Relaxed structures: La3FeSn

In La3FeSn, every La atom was replaced by Sc or Sm. Each began in the structure of La3FeSn, and the atoms and the lattice relaxed within its symmetry.

La3FeSn (P4mm), relaxed in PBEsol (VASP):
{"group": "P4mm", "cell": {"a": 5.172, "c": 5.148}, "sites": [["Fe", "1a", 0, 0, 0.4576], ["La", "1a", 0, 0, 0.9958], ["La", "2c", 0, 0.5, 0.4906], ["Sn", "1b", 0.5, 0.5, 0.9873]]}
